Computed properties of Sc3HfNi2 (P4/mmm)

Sc3HfNi2 was derived from Sc3ZrPd2 (P4/mmm) by replacing Pd by Ni, then replacing Zr by Hf.

Method
Our DFT code relaxed the cell in r2SCAN, with our DFT code's soft PAW datasets, plane waves to 500 eV, Gaussian smearing of 0.1 eV. A copy was also relaxed with the hybrid HSE06 (our DFT code), PBEsol (our DFT code) and the machine-learned potential PET-OMat-S.

Computing times, on virtual CPUs of a shared AMD EPYC server
Method | k-points | One run
r2SCAN (our DFT code) | 11×11×3 | 32 s on 1 CPU
r2SCAN (VASP) | 11×11×3 | not given
PBEsol (our DFT code) | 11×11×3 | 25 s on 1 CPU
MS1 (VASP) | 11×11×3 | not given
r2SCAN (our DFT code, second run) | 11×11×3 | 56 s on 1 CPU
HSE06 (our DFT code) | 9×9×3 | 34 s on 4 CPUs
HISS (our DFT code) | 9×9×3 | 37 s on 4 CPUs
PET-OMat-S | n/a | under 1 s on 1 CPU
PBEsol+DMFT (w2dynamics) | 14×14×4 | not given
One run is the wall time to compute the 6-atom cell from scratch, at fixed geometry with those k-points, plus any analysis of its bands, orbitals and charges, which differs between methods. DMFT's k-points and times are for primitive cells, which can have fewer atoms, and one run covers its bands and all the iterations of its loop.

The properties listed below are for a state with no moment on Ni. HSE06 tends to make a metal's bands too wide and its moments too large, so a GGA is often nearer to measurement. The density of states is a broadened average over interpolated bands, and can be 20% or more from the value at the Fermi level itself.

Structure
The crystal is tetragonal (P4/mmm). Its primitive cell in JSON:
{"lattice_angstrom": [[3.1687, 0.0, 0.0], [0.0, 3.1687, 0.0], [0.0, 0.0, 10.8032]], "species": ["Sc", "Sc", "Sc", "Hf", "Ni", "Ni"], "fractional": [[0.0, 0.0, 0.0], [0.0, 0.0, 0.2885], [0.0, 0.0, 0.7115], [0.5, 0.5, 0.5], [0.5, 0.5, 0.141], [0.5, 0.5, 0.859]]}

Properties
Property | r2SCAN | HSE06 | PBEsol | PET-OMat-S
Formation energy (eV/atom) | −0.282 | −0.292 | −0.302 | −0.302
Volume per atom (Å³) | 18.08 | 18.28 | 17.51 | 18.19
Bulk modulus (GPa) | 97 | 96 | 99 | 90
Density of states at E_F (states/eV per atom) | 0.95 | 0.72 | 0.99 | n/a
Shear modulus (GPa) | 35 | n/a | 39 | 39
Debye temperature from elasticity (K) | 292 | n/a | 307 | 309
Highest phonon at Γ (cm⁻¹) | n/a | n/a | 257 | 247

It has no band gap in r2SCAN. It has none in HSE06 or HISS either. Dynamical mean-field theory (PBEsol+DMFT in w2dynamics; U = 8.5 eV and J = 0.93 eV on Ni d) describes the paramagnet at 600 K. Such results depend on U and J. The paramagnet is a Fermi liquid. It has a mass enhancement of 1.1 and no large unscreened d moment.

Stability
At 0 K, PBEsol finds no imaginary vibration at the zone centre.